Crystal record: KMgAsO4 (I-4)

This crystal was modelled from NaMgAsO4 (I-4) by replacing Na by K.

Method
The geometry is from PBEsol (VASP, 520 eV cutoff) under symmetry constraints. Values from the hybrid HSE06 (VASP), the machine-learned potential SevenNet-0 and r2SCAN (VASP) follow a separate relaxation.

Computing times, on virtual CPUs of a shared Intel Xeon server
Method | k-points | One run
PBEsol (VASP) | 6×6×6 | 62 s on 1 CPU
r2SCAN (VASP) | 6×6×6 | 2.3 min on 1 CPU
TM (VASP) | 6×6×6 | 2.2 min on 1 CPU
HSE06 (VASP) | 3×3×3 | 2.1 min on 4 CPUs
HSEsol (VASP) | 3×3×3 | 2.5 min on 2 CPUs
SevenNet-0 | n/a | under 1 s on 1 CPU
One run is the wall time to compute the 7-atom cell from scratch, at fixed geometry with those k-points, plus any analysis of its bands, orbitals and charges, which differs between methods. Semilocal runs correct the energies, forces and stresses of HSE06 (VASP) and HSEsol (VASP) for a coarse k-mesh, and a single run's time leaves them out.

The HSE06 k-mesh is coarse, which can put its gap about 0.05 eV off.

Properties
Property | Method and value
Band gap (eV) | PBEsol gives 3.90, HSE06 gives 5.81, r2SCAN gives 4.65
Formation energy (eV/atom) | PBEsol gives −1.984, HSE06 gives −2.038, SevenNet-0 gives −1.966, r2SCAN gives −2.140
Volume per atom (Å³) | PBEsol gives 17.63, HSE06 gives 17.77, SevenNet-0 gives 18.33, r2SCAN gives 17.57
Mean static permittivity | PBEsol gives 5.4
Bulk modulus (GPa) | PBEsol gives 42, SevenNet-0 gives 39, r2SCAN gives 45
Harmonic-mean electron mass (m_e) | PBEsol gives 0.519, HSE06 gives 0.496, r2SCAN gives 0.512

In PBEsol the gap is direct; the valence edge is mainly O p; the conduction edge is mainly O s, O p and As s.

Stability
At 0 K, PBEsol finds no imaginary vibration at the zone centre.

Structure
The crystal is tetragonal (I-4). Its primitive cell in extended XYZ format, in Å:
7
Lattice="-2.7954 2.7954 3.9474 2.7954 -2.7954 3.9474 2.7954 2.7954 -3.9474" pbc="T T T"
O 1.528 -0.639 2.92
O 2.156 1.267 1.027
O 1.267 3.435 -1.027
O 0.639 1.528 4.975
K 0 0 0
Mg 0 0 3.947
As 2.795 0 1.974

K has 4 O at 2.70 Å; Mg has 4 O at 1.95 Å; As has 4 O at 1.71 Å.